Relaxed structures: Co2NiSi6

Films of Co2NiSi6 with (100) faces were cut to different thicknesses. Each has the bulk's composition, and bare surfaces. Indices refer to the conventional cell of the ordered crystal (Immm). On the cubic axes of the simpler crystal in which Co and Ni aren't told apart, (100) is of the type {110}. The in-plane lattice was held at the bulk's, and all atoms relaxed.

Co2NiSi6 (Immm), relaxed in PBEsol (VASP):
{"group": "Immm", "cell": {"a": 3.761, "b": 5.334, "c": 11.295}, "sites": [["Co", "4i", 0, 0, 0.3337], ["Ni", "2a", 0, 0, 0], ["Si", "4h", 0, 0.2465, 0.5], ["Si", "8l", 0, 0.2518, 0.1686]]}

The (100) surface of Co2NiSi6 (Immm), 3.8 Å film, relaxed in PBEsol (VASP):
18
Lattice="11.2963 0 0 0 5.3342 0 0 0 14.88" pbc="T T F"
Co 1.881 2.667 6.438
Ni 5.648 2.667 6.388
Co 9.415 2.667 6.438
Si 0 1.29 6.588
Si 3.741 1.275 6.565
Si 7.556 1.275 6.565
Si 0 4.045 6.588
Si 3.741 4.059 6.565
Si 7.556 4.059 6.565
Si 1.907 1.392 8.315
Si 5.648 1.378 8.292
Si 9.389 1.392 8.315
Si 1.907 3.942 8.315
Si 9.389 3.942 8.315
Si 5.648 3.957 8.292
Co 3.767 0 8.442
Co 7.529 0 8.442
Ni 0 0 8.492

The (100) surface of Co2NiSi6 (Immm), 5.6 Å film, relaxed in PBEsol (VASP):
27
Lattice="11.2963 0 0 0 5.3342 0 0 0 16.76" pbc="T T F"
Si 3.759 1.285 6.497
Si 7.538 1.285 6.497
Si 0 1.38 6.538
Co 1.913 2.667 6.519
Ni 5.648 2.667 6.493
Co 9.383 2.667 6.519
Si 0 3.954 6.538
Si 3.759 4.049 6.497
Si 7.538 4.049 6.497
Ni 0 0 8.38
Co 3.777 0 8.38
Co 7.52 0 8.38
Si 5.648 1.324 8.38
Si 1.925 1.357 8.38
Si 9.372 1.357 8.38
Si 1.925 3.977 8.38
Si 5.648 4.01 8.38
Si 9.372 3.977 8.38
Si 0 1.38 10.222
Co 1.913 2.667 10.241
Co 9.383 2.667 10.241
Si 0 3.954 10.222
Si 3.759 1.285 10.263
Si 7.538 1.285 10.263
Ni 5.648 2.667 10.267
Si 3.759 4.049 10.263
Si 7.538 4.049 10.263

The (100) surface of Co2NiSi6 (Immm), 7.5 Å film, relaxed in PBEsol (VASP):
36
Lattice="11.2963 0 0 0 5.3342 0 0 0 18.64" pbc="T T F"
Ni 5.648 2.667 6.423
Si 0 1.281 6.502
Si 3.737 1.268 6.489
Si 7.559 1.268 6.489
Co 1.886 2.667 6.474
Co 9.41 2.667 6.474
Si 0 4.053 6.502
Si 3.737 4.066 6.489
Si 7.559 4.066 6.489
Si 5.648 1.319 8.302
Si 1.905 1.356 8.33
Si 9.391 1.356 8.33
Si 1.905 3.978 8.33
Si 5.648 4.015 8.302
Si 9.391 3.978 8.33
Co 3.771 0 8.434
Co 7.525 0 8.434
Ni 0 0 8.474
Co 1.877 2.667 10.207
Ni 5.648 2.667 10.166
Co 9.419 2.667 10.207
Si 0 1.348 10.338
Si 3.743 1.311 10.31
Si 7.553 1.311 10.31
Si 0 3.986 10.338
Si 3.743 4.024 10.31
Si 7.553 4.024 10.31
Si 5.648 1.386 12.138
Si 5.648 3.948 12.138
Ni 0 0 12.217
Co 3.762 0 12.166
Co 7.534 0 12.166
Si 1.911 1.399 12.151
Si 9.385 1.399 12.151
Si 1.911 3.935 12.151
Si 9.385 3.935 12.151
